Tetragonal ScMnBC from first principles

This crystal was derived from ScCoBC (P4mm; itself made from ScCoC2 by substitution) by replacing Co by Mn.

Structure relaxed by PBEsol in the program VASP. Also run on that structure: r2SCAN (our DFT code). Relaxed separately: the machine-learned potential MACE-MPA-0.

Computing times, on virtual CPUs of a shared Intel Xeon (Granite Rapids) server
Method | k-points | One run
PBEsol (VASP) | 10×10×5 | not given
r2SCAN (our DFT code) | 10×10×5 | 3.7 min on 1 CPU
MACE-MPA-0 | n/a | under 1 s on 1 CPU
One run is the wall time to compute the 8-atom cell from scratch, at fixed geometry with those k-points, plus any analysis of its bands, orbitals and charges, which differs between methods.

A machine-learned potential finds that this structure, once disturbed, distorts and gains at least 107 meV per atom. The density of states is a broadened average over interpolated bands, and can be 20% or more from the value at the Fermi level itself. The formation energy's elemental references include diamond-cubic C and antiferromagnetic fcc Mn. The spins were started parallel, and another order may lie lower.

The crystal is tetragonal (P4mm). Its primitive cell in JSON:
{"lattice_angstrom": [[3.3386, 0.0, 0.0], [0.0, 3.3386, 0.0], [0.0, 0.0, 7.6507]], "species": ["B", "B", "C", "C", "Sc", "Sc", "Mn", "Mn"], "fractional": [[0.5, 0.5, 0.3694], [0.5, 0.5, 0.1603], [0.0, 0.0, 0.8269], [0.0, 0.0, 0.6429], [0.5, 0.5, 0.6675], [0.0, 0.0, 0.3486], [0.5, 0.0, 0.9922], [0.0, 0.5, 0.9922]]}

Property | PBEsol | MACE-MPA-0 | r2SCAN
Formation energy (eV/atom) | −0.206 | −0.289 | n/a
Spin moment per atom (μB) | 0.31 | n/a | 0.63
Volume per atom (Å³) | 10.66 | 10.95 | n/a
Bulk modulus (GPa) | n/a | 135 | n/a
Density of states at E_F (states/eV per atom) | 0.71 | n/a | 0.35

It has no band gap in PBEsol.

At 0 K, MACE-MPA-0 finds no imaginary vibration in a supercell of 32 atoms.